Relaxed structures: SnGeBi4Te8

In a sheet of SnGeBi4Te8, every Ge atom was replaced by Cu, Cd, Hg or Pb. Each began in the structure of SnGeBi4Te8, and the atoms and the in-plane lattice relaxed within its symmetry.

A sheet of SnGeBi4Te8, relaxed in r2SCAN (VASP):
14
Lattice="7.5613 0 0 0 4.363 0 0 0 24.3462" pbc="T T F"
Te 0.001 0 6.453
Te 3.776 2.182 6.458
Bi 2.518 0 8.186
Bi 6.3 2.182 8.178
Te 5.044 0 10.258
Te 1.252 2.182 10.271
Bi 3.778 2.182 12.321
Bi 7.554 0 12.355
Te 2.528 0 14.081
Te 6.282 2.182 14.102
Sn 1.254 2.182 16.439
Ge 5.07 0 16.495
Te 7.459 0 17.945
Te 3.893 2.182 17.877

A sheet of SnCuBi4Te8, relaxed in r2SCAN (VASP):
14
Lattice="7.5712 0 0 0 4.3477 0 0 0 24.4894" pbc="T T F"
Te 7.544 0 6.456
Te 3.754 2.174 6.456
Bi 2.485 0 8.188
Bi 6.279 2.174 8.187
Te 5.007 0 10.28
Te 1.217 2.174 10.266
Bi 7.514 0 12.361
Bi 3.749 2.174 12.35
Te 2.467 0 14.108
Te 6.253 2.174 14.116
Sn 1.357 2.174 16.534
Cu 5.162 0 17.335
Te 3.963 2.174 17.714
Te 0.032 0 17.926

A sheet of SnCuBi4Te8, relaxed in PBEsol (GPAW):
14
Lattice="7.4519 0 0 0 4.2813 0 0 0 24.4894" pbc="T T F"
Te 7.443 0 6.546
Te 3.698 2.141 6.551
Bi 2.459 0 8.308
Bi 6.193 2.141 8.28
Te 4.95 0 10.358
Te 1.201 2.141 10.354
Bi 7.415 0 12.449
Bi 3.708 2.141 12.382
Te 2.467 0 14.18
Te 6.154 2.141 14.228
Sn 1.276 2.141 16.353
Cu 5.059 0 16.997
Te 3.886 2.141 17.51
Te 7.431 0 17.781

A sheet of SnCdBi4Te8, relaxed in r2SCAN (VASP):
14
Lattice="7.6589 0 0 0 4.4376 0 0 0 24.594" pbc="T T F"
Te 7.628 0 6.559
Te 3.791 2.219 6.56
Bi 2.517 0 8.238
Bi 6.355 2.219 8.271
Te 5.095 0 10.301
Te 1.234 2.219 10.32
Bi 7.629 0 12.348
Bi 3.817 2.219 12.363
Te 2.554 0 14.067
Te 6.343 2.219 14.086
Sn 1.312 2.219 16.421
Cd 5.215 0 17.395
Te 0.242 0 18.039
Te 3.709 2.219 18.05

A sheet of SnCdBi4Te8, relaxed in PBEsol (GPAW):
14
Lattice="7.5348 0 0 0 4.3738 0 0 0 24.594" pbc="T T F"
Te 7.492 0 6.649
Te 3.713 2.187 6.652
Bi 2.469 0 8.355
Bi 6.239 2.187 8.361
Te 5 0 10.373
Te 1.206 2.187 10.401
Bi 7.503 0 12.414
Bi 3.756 2.187 12.396
Te 2.515 0 14.125
Te 6.233 2.187 14.175
Sn 1.288 2.187 16.258
Cd 5.16 0 17.115
Te 3.683 2.187 17.845
Te 0.254 0 17.897

A sheet of SnHgBi4Te8, relaxed in r2SCAN (VASP):
14
Lattice="7.6514 0 0 0 4.4381 0 0 0 24.6273" pbc="T T F"
Te 7.62 0 6.552
Te 3.785 2.219 6.557
Bi 2.514 0 8.241
Bi 6.349 2.219 8.259
Te 5.089 0 10.297
Te 1.233 2.219 10.314
Bi 3.814 2.219 12.348
Bi 7.621 0 12.357
Te 2.557 0 14.061
Te 6.335 2.219 14.081
Sn 1.303 2.219 16.417
Hg 5.227 0 17.576
Te 0.276 0 18.077
Te 3.664 2.219 18.116

A sheet of SnHgBi4Te8, relaxed in PBEsol (GPAW):
14
Lattice="7.5386 0 0 0 4.3828 0 0 0 24.6273" pbc="T T F"
Te 7.495 0 6.643
Te 3.712 2.191 6.652
Bi 6.241 2.191 8.348
Bi 2.467 0 8.354
Te 5.005 0 10.364
Te 1.207 2.191 10.389
Bi 7.504 0 12.413
Bi 3.756 2.191 12.37
Te 2.524 0 14.106
Te 6.234 2.191 14.15
Sn 1.281 2.191 16.231
Hg 5.181 0 17.38
Te 0.316 0 17.924
Te 3.617 2.191 17.928

A sheet of SnPbBi4Te8, relaxed in r2SCAN (VASP):
14
Lattice="7.6482 0 0 0 4.4154 0 0 0 24.7081" pbc="T T F"
Te 7.643 0 6.617
Te 3.826 2.208 6.606
Bi 2.544 0 8.284
Bi 6.371 2.208 8.334
Te 5.098 0 10.375
Te 1.272 2.208 10.37
Bi 7.639 0 12.373
Bi 3.816 2.208 12.454
Te 6.381 2.208 14.126
Te 2.528 0 14.161
Pb 5.089 0 16.728
Sn 1.311 2.208 16.763
Te 0.073 0 18.291
Te 3.772 2.208 18.343

A sheet of SnPbBi4Te8, relaxed in PBEsol (GPAW):
14
Lattice="7.5576 0 0 0 4.3606 0 0 0 24.7081" pbc="T T F"
Te 7.551 0 6.729
Te 3.788 2.18 6.717
Bi 2.52 0 8.401
Bi 6.298 2.18 8.446
Te 1.267 2.18 10.448
Te 5.03 0 10.458
Bi 7.552 0 12.418
Bi 3.774 2.18 12.498
Te 2.489 0 14.218
Te 6.318 2.18 14.186
Pb 5.025 0 16.54
Sn 1.286 2.18 16.536
Te 0.077 0 18.085
Te 3.709 2.18 18.145
